Relaxed structures: SrCaS2

In SrCaS2, every Sr atom was replaced by Mg, Ba or Pb. Each began in the structure of SrCaS2, and the atoms and the lattice relaxed within its symmetry.

SrCaS2 (R-3m), relaxed in r2SCAN-L (VASP):
{"group": "R-3m", "cell": {"a": 4.131, "c": 20.251}, "sites": [["Ca", "3b", 0, 0, 0.5], ["S", "6c", 0, 0, 0.2454], ["Sr", "3a", 0, 0, 0]]}

SrCaS2 (R-3m), relaxed in PBEsol+D3 (SIESTA):
{"group": "R-3m", "cell": {"a": 4.085, "c": 20.043}, "sites": [["Ca", "3b", 0, 0, 0.5], ["S", "6c", 0, 0, 0.2453], ["Sr", "3a", 0, 0, 0]]}

MgCaS2 (R-3m), relaxed in r2SCAN-L (VASP):
{"group": "R-3m", "cell": {"a": 3.833, "c": 18.764}, "sites": [["Ca", "3b", 0, 0, 0.5], ["Mg", "3a", 0, 0, 0], ["S", "6c", 0, 0, 0.2572]]}

MgCaS2 (R-3m), relaxed in PBEsol+D3 (SIESTA):
{"group": "R-3m", "cell": {"a": 3.817, "c": 18.64}, "sites": [["Ca", "3b", 0, 0, 0.5], ["Mg", "3a", 0, 0, 0], ["S", "6c", 0, 0, 0.2564]]}

BaCaS2 (R-3m), relaxed in r2SCAN-L (VASP):
{"group": "R-3m", "cell": {"a": 4.253, "c": 20.997}, "sites": [["Ba", "3a", 0, 0, 0], ["Ca", "3b", 0, 0, 0.5], ["S", "6c", 0, 0, 0.2409]]}

PbCaS2 (R-3m), relaxed in LDA (GPAW):
{"group": "R-3m", "cell": {"a": 4.027, "c": 20.04}, "sites": [["Ca", "3b", 0, 0, 0.5], ["Pb", "3a", 0, 0, 0], ["S", "6c", 0, 0, 0.2445]]}

PbCaS2 (R-3m), relaxed in r2SCAN-L (VASP):
{"group": "R-3m", "cell": {"a": 4.106, "c": 20.43}, "sites": [["Ca", "3b", 0, 0, 0.5], ["Pb", "3a", 0, 0, 0], ["S", "6c", 0, 0, 0.2441]]}

PbCaS2 (R-3m), relaxed in PBEsol+D3 (SIESTA):
{"group": "R-3m", "cell": {"a": 4.06, "c": 20.236}, "sites": [["Ca", "3b", 0, 0, 0.5], ["Pb", "3a", 0, 0, 0], ["S", "6c", 0, 0, 0.2439]]}

BaCaS2 (R-3m), held on the lattice of SrCaS2, relaxed in PBEsol (Quantum ESPRESSO):
{"group": "R-3m", "cell": {"a": 4.101, "c": 20.106}, "sites": [["Ba", "3a", 0, 0, 0], ["Ca", "3b", 0, 0, 0.5], ["S", "6c", 0, 0, 0.2399]]}

BaCaS2 (R-3m), held on the lattice of SrCaS2, relaxed in LDA (GPAW):
{"group": "R-3m", "cell": {"a": 4.062, "c": 19.918}, "sites": [["Ba", "3a", 0, 0, 0], ["Ca", "3b", 0, 0, 0.5], ["S", "6c", 0, 0, 0.2395]]}

BaCaS2 (R-3m), held on the lattice of SrCaS2, relaxed in r2SCAN-L (VASP):
{"group": "R-3m", "cell": {"a": 4.132, "c": 20.251}, "sites": [["Ba", "3a", 0, 0, 0], ["Ca", "3b", 0, 0, 0.5], ["S", "6c", 0, 0, 0.2401]]}

BaCaS2 (R-3m), held on the lattice of SrCaS2, relaxed in PBEsol+D3 (SIESTA):
{"group": "R-3m", "cell": {"a": 4.085, "c": 20.044}, "sites": [["Ba", "3a", 0, 0, 0], ["Ca", "3b", 0, 0, 0.5], ["S", "6c", 0, 0, 0.2398]]}
